Relaxed structures: ZrPd2Au

Hydrostatic pressure was applied to ZrPd2Au. The atoms and the lattice relaxed at each pressure.

ZrPd2Au (I4/mmm), relaxed in LDA (VASP):
{"group": "I4/mmm", "cell": {"a": 4.003, "c": 7.983}, "sites": [["Au", "2b", 0, 0, 0.5], ["Pd", "4d", 0, 0.5, 0.25], ["Zr", "2a", 0, 0, 0]]}

ZrPd2Au (I4/mmm), relaxed in OFR2 (VASP):
{"group": "I4/mmm", "cell": {"a": 4.039, "c": 8.054}, "sites": [["Au", "2b", 0, 0, 0.5], ["Pd", "4d", 0, 0.5, 0.25], ["Zr", "2a", 0, 0, 0]]}

ZrPd2Au (I4/mmm), relaxed in HISS+SOC (our DFT code):
{"group": "I4/mmm", "cell": {"a": 4.049, "c": 8.072}, "sites": [["Au", "2b", 0, 0, 0.5], ["Pd", "4d", 0, 0.5, 0.25], ["Zr", "2a", 0, 0, 0]]}

ZrPd2Au (I4/mmm), at 5 GPa, relaxed in r2SCAN (our DFT code):
{"group": "I4/mmm", "cell": {"a": 4.027, "c": 8.032}, "sites": [["Au", "2b", 0, 0, 0.5], ["Pd", "4d", 0, 0.5, 0.25], ["Zr", "2a", 0, 0, 0]]}

ZrPd2Au (I4/mmm), at 5 GPa, relaxed in PBEsol (our DFT code):
{"group": "I4/mmm", "cell": {"a": 3.998, "c": 7.971}, "sites": [["Au", "2b", 0, 0, 0.5], ["Pd", "4d", 0, 0.5, 0.25], ["Zr", "2a", 0, 0, 0]]}

ZrPd2Au (I4/mmm), at 5 GPa, relaxed in OFR2 (VASP):
{"group": "I4/mmm", "cell": {"a": 4.005, "c": 7.987}, "sites": [["Au", "2b", 0, 0, 0.5], ["Pd", "4d", 0, 0.5, 0.25], ["Zr", "2a", 0, 0, 0]]}

ZrPd2Au (I4/mmm), at 5 GPa, relaxed in r2SCAN+SOC (our DFT code):
{"group": "I4/mmm", "cell": {"a": 4.022, "c": 8.032}, "sites": [["Au", "2b", 0, 0, 0.5], ["Pd", "4d", 0, 0.5, 0.25], ["Zr", "2a", 0, 0, 0]]}

ZrPd2Au (I4/mmm), at 5 GPa, relaxed in HISS+SOC (our DFT code):
{"group": "I4/mmm", "cell": {"a": 4.014, "c": 8.006}, "sites": [["Au", "2b", 0, 0, 0.5], ["Pd", "4d", 0, 0.5, 0.25], ["Zr", "2a", 0, 0, 0]]}

ZrPd2Au (I4/mmm), at 5 GPa, relaxed in HSE06 (our DFT code):
{"group": "I4/mmm", "cell": {"a": 4.019, "c": 8.025}, "sites": [["Au", "2b", 0, 0, 0.5], ["Pd", "4d", 0, 0.5, 0.25], ["Zr", "2a", 0, 0, 0]]}

ZrPd2Au (I4/mmm), at 10 GPa, relaxed in r2SCAN (our DFT code):
{"group": "I4/mmm", "cell": {"a": 3.996, "c": 7.97}, "sites": [["Au", "2b", 0, 0, 0.5], ["Pd", "4d", 0, 0.5, 0.25], ["Zr", "2a", 0, 0, 0]]}

ZrPd2Au (I4/mmm), at 10 GPa, relaxed in PBEsol (our DFT code):
{"group": "I4/mmm", "cell": {"a": 3.968, "c": 7.913}, "sites": [["Au", "2b", 0, 0, 0.5], ["Pd", "4d", 0, 0.5, 0.25], ["Zr", "2a", 0, 0, 0]]}

ZrPd2Au (I4/mmm), at 10 GPa, relaxed in OFR2 (VASP):
{"group": "I4/mmm", "cell": {"a": 3.975, "c": 7.927}, "sites": [["Au", "2b", 0, 0, 0.5], ["Pd", "4d", 0, 0.5, 0.25], ["Zr", "2a", 0, 0, 0]]}

ZrPd2Au (I4/mmm), at 10 GPa, relaxed in r2SCAN+SOC (our DFT code):
{"group": "I4/mmm", "cell": {"a": 3.992, "c": 7.97}, "sites": [["Au", "2b", 0, 0, 0.5], ["Pd", "4d", 0, 0.5, 0.25], ["Zr", "2a", 0, 0, 0]]}

ZrPd2Au (I4/mmm), at 10 GPa, relaxed in HISS+SOC (our DFT code):
{"group": "I4/mmm", "cell": {"a": 3.983, "c": 7.947}, "sites": [["Au", "2b", 0, 0, 0.5], ["Pd", "4d", 0, 0.5, 0.25], ["Zr", "2a", 0, 0, 0]]}

ZrPd2Au (I4/mmm), at 10 GPa, relaxed in HSE06 (our DFT code):
{"group": "I4/mmm", "cell": {"a": 3.988, "c": 7.964}, "sites": [["Au", "2b", 0, 0, 0.5], ["Pd", "4d", 0, 0.5, 0.25], ["Zr", "2a", 0, 0, 0]]}

ZrPd2Au (I4/mmm), at 20 GPa, relaxed in r2SCAN (our DFT code):
{"group": "I4/mmm", "cell": {"a": 3.942, "c": 7.865}, "sites": [["Au", "2b", 0, 0, 0.5], ["Pd", "4d", 0, 0.5, 0.25], ["Zr", "2a", 0, 0, 0]]}

ZrPd2Au (I4/mmm), at 20 GPa, relaxed in PBEsol (our DFT code):
{"group": "I4/mmm", "cell": {"a": 3.917, "c": 7.813}, "sites": [["Au", "2b", 0, 0, 0.5], ["Pd", "4d", 0, 0.5, 0.25], ["Zr", "2a", 0, 0, 0]]}

ZrPd2Au (I4/mmm), at 20 GPa, relaxed in LDA (VASP):
{"group": "I4/mmm", "cell": {"a": 3.897, "c": 7.775}, "sites": [["Au", "2b", 0, 0, 0.5], ["Pd", "4d", 0, 0.5, 0.25], ["Zr", "2a", 0, 0, 0]]}

ZrPd2Au (I4/mmm), at 20 GPa, relaxed in OFR2 (VASP):
{"group": "I4/mmm", "cell": {"a": 3.923, "c": 7.826}, "sites": [["Au", "2b", 0, 0, 0.5], ["Pd", "4d", 0, 0.5, 0.25], ["Zr", "2a", 0, 0, 0]]}

ZrPd2Au (I4/mmm), at 20 GPa, relaxed in r2SCAN+SOC (our DFT code):
{"group": "I4/mmm", "cell": {"a": 3.939, "c": 7.864}, "sites": [["Au", "2b", 0, 0, 0.5], ["Pd", "4d", 0, 0.5, 0.25], ["Zr", "2a", 0, 0, 0]]}

ZrPd2Au (I4/mmm), at 20 GPa, relaxed in HISS+SOC (our DFT code):
{"group": "I4/mmm", "cell": {"a": 3.93, "c": 7.849}, "sites": [["Au", "2b", 0, 0, 0.5], ["Pd", "4d", 0, 0.5, 0.25], ["Zr", "2a", 0, 0, 0]]}

ZrPd2Au (I4/mmm), at 20 GPa, relaxed in HSE06 (our DFT code):
{"group": "I4/mmm", "cell": {"a": 3.934, "c": 7.861}, "sites": [["Au", "2b", 0, 0, 0.5], ["Pd", "4d", 0, 0.5, 0.25], ["Zr", "2a", 0, 0, 0]]}
